Relaxed structures: Ti2PtNiSi2

In Ti2PtNiSi2, one Ti atom in 8 (10-fold site) was replaced by Y, Nb or Ta. All runs used one cell of 24 atoms, in which the atoms and the lattice relaxed.

Y substituting for Ti (10-fold site) in Ti2PtNiSi2 (R3m), 1 in 8, relaxed in r2SCAN:
{"group": "R3m", "cell": {"a": 8.173, "c": 19.999}, "sites": [["Ni", "3a", 0, 0, 0.3743], ["Ni", "9b", 0.1758, 0.3516, 0.7075], ["Pt", "3a", 0, 0, 0.8803], ["Pt", "9b", 0.1671, 0.3342, 0.2082], ["Si", "3a", 0, 0, 0.0044], ["Si", "3a", 0, 0, 0.4951], ["Si", "9b", 0.0132, 0.5066, 0.0011], ["Si", "9b", 0.1697, 0.3394, 0.8311], ["Ti", "3a", 0, 0, 0.2538], ["Ti", "9b", 0.0007, 0.5003, 0.2559], ["Ti", "9b", 0.0015, 0.5008, 0.7457], ["Y", "3a", 0, 0, 0.7441]]}

Y substituting for Ti (10-fold site) in Ti2PtNiSi2 (R3m), 1 in 8, relaxed in PBEsol:
{"group": "R3m", "cell": {"a": 8.131, "c": 19.904}, "sites": [["Ni", "3a", 0, 0, 0.3744], ["Ni", "9b", 0.1753, 0.3506, 0.7075], ["Pt", "3a", 0, 0, 0.8801], ["Pt", "9b", 0.1672, 0.3344, 0.2081], ["Si", "3a", 0, 0, 0.0045], ["Si", "3a", 0, 0, 0.495], ["Si", "9b", 0.0125, 0.5063, 0.0013], ["Si", "9b", 0.1696, 0.3392, 0.8309], ["Ti", "3a", 0, 0, 0.2539], ["Ti", "9b", 0.001, 0.5005, 0.7457], ["Ti", "9b", 0.0011, 0.5005, 0.2558], ["Y", "3a", 0, 0, 0.7442]]}

Nb substituting for Ti (10-fold site) in Ti2PtNiSi2 (R3m), 1 in 8, relaxed in r2SCAN:
{"group": "R3m", "cell": {"a": 8.083, "c": 19.909}, "sites": [["Nb", "3a", 0, 0, 0.2545], ["Ni", "3a", 0, 0, 0.625], ["Ni", "9b", 0.0008, 0.5004, 0.6249], ["Pt", "3a", 0, 0, 0.1243], ["Pt", "9b", 0.0002, 0.5001, 0.1253], ["Si", "3a", 0, 0, 0.5048], ["Si", "3a", 0, 0, 0.9965], ["Si", "9b", 0.0017, 0.5009, 0.5043], ["Si", "9b", 0.1681, 0.3362, 0.3307], ["Ti", "3a", 0, 0, 0.7447], ["Ti", "9b", 0.0007, 0.5004, 0.2539], ["Ti", "9b", 0.1669, 0.3337, 0.0778]]}

Nb substituting for Ti (10-fold site) in Ti2PtNiSi2 (R3m), 1 in 8, relaxed in PBEsol:
{"group": "R3m", "cell": {"a": 8.045, "c": 19.822}, "sites": [["Nb", "3a", 0, 0, 0.7455], ["Ni", "3a", 0, 0, 0.375], ["Ni", "9b", 0.1672, 0.3344, 0.7084], ["Pt", "3a", 0, 0, 0.8757], ["Pt", "9b", 0.1668, 0.3336, 0.2081], ["Si", "3a", 0, 0, 0.0035], ["Si", "3a", 0, 0, 0.4951], ["Si", "9b", 0.0028, 0.5014, 0.0028], ["Si", "9b", 0.1675, 0.335, 0.829], ["Ti", "3a", 0, 0, 0.2554], ["Ti", "9b", 0.0003, 0.5002, 0.2556], ["Ti", "9b", 0.167, 0.334, 0.0794]]}

Ta substituting for Ti (10-fold site) in Ti2PtNiSi2 (R3m), 1 in 8, relaxed in r2SCAN:
{"group": "R3m", "cell": {"a": 8.083, "c": 19.901}, "sites": [["Ni", "3a", 0, 0, 0.3751], ["Ni", "9b", 0.1667, 0.3335, 0.7085], ["Pt", "3a", 0, 0, 0.8753], ["Pt", "9b", 0.1667, 0.3334, 0.2081], ["Si", "3a", 0, 0, 0.0035], ["Si", "3a", 0, 0, 0.4953], ["Si", "9b", 0.0018, 0.5009, 0.0028], ["Si", "9b", 0.1676, 0.3351, 0.8289], ["Ta", "3a", 0, 0, 0.7456], ["Ti", "3a", 0, 0, 0.2555], ["Ti", "9b", 0.0002, 0.5001, 0.2555], ["Ti", "9b", 0.167, 0.334, 0.0794]]}

Ta substituting for Ti (10-fold site) in Ti2PtNiSi2 (R3m), 1 in 8, relaxed in PBEsol:
{"group": "R3m", "cell": {"a": 8.046, "c": 19.811}, "sites": [["Ni", "3a", 0, 0, 0.3751], ["Ni", "9b", 0.167, 0.3339, 0.7084], ["Pt", "3a", 0, 0, 0.8754], ["Pt", "9b", 0.1668, 0.3335, 0.2082], ["Si", "3a", 0, 0, 0.0036], ["Si", "3a", 0, 0, 0.4953], ["Si", "9b", 0.002, 0.501, 0.0029], ["Si", "9b", 0.1676, 0.3353, 0.8289], ["Ta", "3a", 0, 0, 0.7456], ["Ti", "3a", 0, 0, 0.2554], ["Ti", "9b", 0.0002, 0.5001, 0.2555], ["Ti", "9b", 0.167, 0.3339, 0.0794]]}
